Relaxed structures: BAs

A uniaxial stress strained BAs along [001]. Positive strain is tensile. The atoms and the rest of the lattice relaxed, so that the only stress is the imposed one.

BAs (F-43m), relaxed in HISS (our DFT code):
{"group": "F-43m", "cell": {"a": 4.751}, "sites": [["As", "4d", 0.25, 0.25, 0.75], ["B", "4a", 0, 0, 0]]}

BAs (F-43m), relaxed in PBEsol+D3 (SIESTA):
{"group": "F-43m", "cell": {"a": 4.785}, "sites": [["As", "4c", 0.25, 0.25, 0.25], ["B", "4a", 0, 0, 0]]}

BAs (F-43m), -3% uniaxial strain along [001], relaxed in HSE06 (our DFT code):
{"group": "I-4m2", "cell": {"a": 3.396, "c": 4.628}, "sites": [["As", "2d", 0, 0.5, 0.75], ["B", "2a", 0, 0, 0]]}

BAs (F-43m), -3% uniaxial strain along [001], relaxed in PBEsol (VASP):
{"group": "I-4m2", "cell": {"a": 3.402, "c": 4.634}, "sites": [["As", "2d", 0, 0.5, 0.75], ["B", "2a", 0, 0, 0]]}

BAs (F-43m), -3% uniaxial strain along [001], relaxed in r2SCAN (our DFT code):
{"group": "I-4m2", "cell": {"a": 3.404, "c": 4.64}, "sites": [["As", "2d", 0, 0.5, 0.75], ["B", "2a", 0, 0, 0]]}

BAs (F-43m), -3% uniaxial strain along [001], relaxed in LDA (GPAW):
{"group": "I-4m2", "cell": {"a": 3.374, "c": 4.596}, "sites": [["As", "2c", 0, 0.5, 0.25], ["B", "2a", 0, 0, 0]]}

BAs (F-43m), -3% uniaxial strain along [001], relaxed in r2SCAN+D3(BJ)-ATM (our DFT code):
{"group": "I-4m2", "cell": {"a": 3.394, "c": 4.626}, "sites": [["As", "2d", 0, 0.5, 0.75], ["B", "2a", 0, 0, 0]]}

BAs (F-43m), -3% uniaxial strain along [001], relaxed in HISS (our DFT code):
{"group": "I-4m2", "cell": {"a": 3.38, "c": 4.609}, "sites": [["As", "2d", 0, 0.5, 0.75], ["B", "2a", 0, 0, 0]]}

BAs (F-43m), -3% uniaxial strain along [001], relaxed in PBEsol+D3 (SIESTA):
{"group": "I-4m2", "cell": {"a": 3.407, "c": 4.642}, "sites": [["As", "2d", 0, 0.5, 0.75], ["B", "2a", 0, 0, 0]]}

BAs (F-43m), -1.5% uniaxial strain along [001], relaxed in HSE06 (our DFT code):
{"group": "I-4m2", "cell": {"a": 3.384, "c": 4.7}, "sites": [["As", "2d", 0, 0.5, 0.75], ["B", "2a", 0, 0, 0]]}

BAs (F-43m), -1.5% uniaxial strain along [001], relaxed in PBEsol (VASP):
{"group": "I-4m2", "cell": {"a": 3.389, "c": 4.706}, "sites": [["As", "2c", 0, 0.5, 0.25], ["B", "2a", 0, 0, 0]]}

BAs (F-43m), -1.5% uniaxial strain along [001], relaxed in r2SCAN (our DFT code):
{"group": "I-4m2", "cell": {"a": 3.393, "c": 4.712}, "sites": [["As", "2d", 0, 0.5, 0.75], ["B", "2a", 0, 0, 0]]}

BAs (F-43m), -1.5% uniaxial strain along [001], relaxed in LDA (GPAW):
{"group": "I-4m2", "cell": {"a": 3.362, "c": 4.667}, "sites": [["As", "2c", 0, 0.5, 0.25], ["B", "2a", 0, 0, 0]]}

BAs (F-43m), -1.5% uniaxial strain along [001], relaxed in r2SCAN+D3(BJ)-ATM (our DFT code):
{"group": "I-4m2", "cell": {"a": 3.382, "c": 4.697}, "sites": [["As", "2d", 0, 0.5, 0.75], ["B", "2a", 0, 0, 0]]}

BAs (F-43m), -1.5% uniaxial strain along [001], relaxed in HISS (our DFT code):
{"group": "I-4m2", "cell": {"a": 3.369, "c": 4.68}, "sites": [["As", "2d", 0, 0.5, 0.75], ["B", "2a", 0, 0, 0]]}

BAs (F-43m), -1.5% uniaxial strain along [001], relaxed in PBEsol+D3 (SIESTA):
{"group": "I-4m2", "cell": {"a": 3.395, "c": 4.714}, "sites": [["As", "2d", 0, 0.5, 0.75], ["B", "2a", 0, 0, 0]]}

BAs (F-43m), +1.5% uniaxial strain along [001], relaxed in HSE06 (our DFT code):
{"group": "I-4m2", "cell": {"a": 3.365, "c": 4.843}, "sites": [["As", "2d", 0, 0.5, 0.75], ["B", "2a", 0, 0, 0]]}

BAs (F-43m), +1.5% uniaxial strain along [001], relaxed in PBEsol (VASP):
{"group": "I-4m2", "cell": {"a": 3.368, "c": 4.849}, "sites": [["As", "2d", 0, 0.5, 0.75], ["B", "2a", 0, 0, 0]]}

BAs (F-43m), +1.5% uniaxial strain along [001], relaxed in r2SCAN (our DFT code):
{"group": "I-4m2", "cell": {"a": 3.374, "c": 4.856}, "sites": [["As", "2d", 0, 0.5, 0.75], ["B", "2a", 0, 0, 0]]}

BAs (F-43m), +1.5% uniaxial strain along [001], relaxed in LDA (GPAW):
{"group": "I-4m2", "cell": {"a": 3.341, "c": 4.81}, "sites": [["As", "2d", 0, 0.5, 0.75], ["B", "2a", 0, 0, 0]]}

BAs (F-43m), +1.5% uniaxial strain along [001], relaxed in r2SCAN+D3(BJ)-ATM (our DFT code):
{"group": "I-4m2", "cell": {"a": 3.363, "c": 4.84}, "sites": [["As", "2d", 0, 0.5, 0.75], ["B", "2a", 0, 0, 0]]}

BAs (F-43m), +1.5% uniaxial strain along [001], relaxed in HISS (our DFT code):
{"group": "I-4m2", "cell": {"a": 3.351, "c": 4.822}, "sites": [["As", "2d", 0, 0.5, 0.75], ["B", "2a", 0, 0, 0]]}

BAs (F-43m), +1.5% uniaxial strain along [001], relaxed in PBEsol+D3 (SIESTA):
{"group": "I-4m2", "cell": {"a": 3.374, "c": 4.857}, "sites": [["As", "2d", 0, 0.5, 0.75], ["B", "2a", 0, 0, 0]]}

BAs (F-43m), +3% uniaxial strain along [001], relaxed in HSE06 (our DFT code):
{"group": "I-4m2", "cell": {"a": 3.356, "c": 4.915}, "sites": [["As", "2d", 0, 0.5, 0.75], ["B", "2a", 0, 0, 0]]}

BAs (F-43m), +3% uniaxial strain along [001], relaxed in PBEsol (VASP):
{"group": "I-4m2", "cell": {"a": 3.359, "c": 4.921}, "sites": [["As", "2d", 0, 0.5, 0.75], ["B", "2a", 0, 0, 0]]}

BAs (F-43m), +3% uniaxial strain along [001], relaxed in r2SCAN (our DFT code):
{"group": "I-4m2", "cell": {"a": 3.366, "c": 4.927}, "sites": [["As", "2d", 0, 0.5, 0.75], ["B", "2a", 0, 0, 0]]}

BAs (F-43m), +3% uniaxial strain along [001], relaxed in LDA (GPAW):
{"group": "I-4m2", "cell": {"a": 3.331, "c": 4.881}, "sites": [["As", "2d", 0, 0.5, 0.75], ["B", "2a", 0, 0, 0]]}

BAs (F-43m), +3% uniaxial strain along [001], relaxed in r2SCAN+D3(BJ)-ATM (our DFT code):
{"group": "I-4m2", "cell": {"a": 3.355, "c": 4.912}, "sites": [["As", "2d", 0, 0.5, 0.75], ["B", "2a", 0, 0, 0]]}

BAs (F-43m), +3% uniaxial strain along [001], relaxed in HISS (our DFT code):
{"group": "I-4m2", "cell": {"a": 3.343, "c": 4.894}, "sites": [["As", "2d", 0, 0.5, 0.75], ["B", "2a", 0, 0, 0]]}

BAs (F-43m), +3% uniaxial strain along [001], relaxed in PBEsol+D3 (SIESTA):
{"group": "I-4m2", "cell": {"a": 3.367, "c": 4.929}, "sites": [["As", "2d", 0, 0.5, 0.75], ["B", "2a", 0, 0, 0]]}

BAs (F-43m), +3% uniaxial strain along [001], other dimensions held, relaxed in HSE06 (our DFT code):
{"group": "I-4m2", "cell": {"a": 3.374, "c": 4.915}, "sites": [["As", "2d", 0, 0.5, 0.75], ["B", "2a", 0, 0, 0]]}

BAs (F-43m), +3% uniaxial strain along [001], other dimensions held, relaxed in PBEsol (VASP):
{"group": "I-4m2", "cell": {"a": 3.378, "c": 4.921}, "sites": [["As", "2d", 0, 0.5, 0.75], ["B", "2a", 0, 0, 0]]}

BAs (F-43m), +3% uniaxial strain along [001], other dimensions held, relaxed in r2SCAN (our DFT code):
{"group": "I-4m2", "cell": {"a": 3.383, "c": 4.927}, "sites": [["As", "2d", 0, 0.5, 0.75], ["B", "2a", 0, 0, 0]]}

BAs (F-43m), +3% uniaxial strain along [001], other dimensions held, relaxed in r2SCAN+D3(BJ)-ATM (our DFT code):
{"group": "I-4m2", "cell": {"a": 3.372, "c": 4.912}, "sites": [["As", "2d", 0, 0.5, 0.75], ["B", "2a", 0, 0, 0]]}

BAs (F-43m), +3% uniaxial strain along [001], other dimensions held, relaxed in HISS (our DFT code):
{"group": "I-4m2", "cell": {"a": 3.359, "c": 4.894}, "sites": [["As", "2d", 0, 0.5, 0.75], ["B", "2a", 0, 0, 0]]}

BAs (F-43m), +3% uniaxial strain along [001], other dimensions held, relaxed in PBEsol+D3 (SIESTA):
{"group": "I-4m2", "cell": {"a": 3.384, "c": 4.929}, "sites": [["As", "2d", 0, 0.5, 0.75], ["B", "2a", 0, 0, 0]]}
